Relaxed structures: SnGeS2Se2

In SnGeS2Se2, one Ge atom in 4 was replaced by Al or Bi. All runs used one cell of 24 atoms, in which the atoms and the lattice relaxed.

SnGeS2Se2 (Pm), relaxed in PBE+D3(BJ):
{"group": "Pm", "cell": {"a": 5.872, "b": 3.633, "c": 6.309, "beta": 90.01}, "sites": [["Ge", "1a", 0.9959, 0, 0.9995], ["S", "1a", 0.7441, 0, 0.6835], ["S", "1b", 0.7551, 0.5, 0.1519], ["Se", "1a", 0.262, 0, 0.3213], ["Se", "1b", 0.2549, 0.5, 0.8438], ["Sn", "1b", 0.9879, 0.5, 0.5]]}

Al substituting for Ge in SnGeS2Se2 (Pm), 1 in 4, relaxed in PBE+D3(BJ):
24
Lattice="-6.2564 -5.9467 0 -6.3048 5.9747 0 -0.0242 5.9607 -7.1679" pbc="T T T"
Se -7.245 1.531 -5.395
S -5.345 4.554 -5.381
Sn -9.457 5.894 -5.382
Sn -3.133 5.902 -5.386
Se -7.298 7.494 -5.373
S -11.623 4.526 -5.348
Ge -6.276 -0.023 -3.615
Se -10.554 1.6 -3.578
Se -4.274 1.586 -3.59
S -8.291 4.47 -3.581
S -2.01 4.456 -3.587
Ge -6.3 5.938 -3.553
S -5.321 -1.407 -1.786
Sn -9.433 -0.067 -1.786
Sn -3.108 -0.059 -1.782
Se -7.274 1.533 -1.795
Se -0.964 1.517 -1.773
S -5.343 4.512 -1.819
S -8.263 -1.502 0
S -2.003 -1.512 0
Ge -6.279 -0.005 0
Se -10.603 1.564 0
Se -4.275 1.605 0
Al -6.304 5.839 0

Bi substituting for Ge in SnGeS2Se2 (Pm), 1 in 4, relaxed in PBE+D3(BJ):
24
Lattice="-6.3691 -5.8456 0 -6.4072 5.8636 0 -0.019 5.8546 -7.3875" pbc="T T T"
S -5.46 4.45 -5.566
Se -7.39 7.349 -5.554
Sn -9.562 5.767 -5.508
Sn -3.256 5.826 -5.527
Se -7.462 1.583 -5.367
S -11.717 4.34 -5.276
Ge -6.378 -0.021 -3.656
Se -4.335 1.544 -3.728
Se -10.723 1.553 -3.66
S -8.412 4.382 -3.655
S -2.024 4.373 -3.733
Ge -6.397 5.834 -3.731
S -5.328 4.331 -2.112
Se -1.074 1.574 -2.02
Sn -9.543 -0.088 -1.879
Sn -3.237 -0.029 -1.861
S -5.441 -1.405 -1.821
Se -7.371 1.495 -1.833
S -2.299 -1.583 0
S -8.431 -1.5 0
Ge -6.392 -0.01 0
Se -10.524 1.612 0
Se -4.343 1.575 0
Bi -6.409 5.812 0
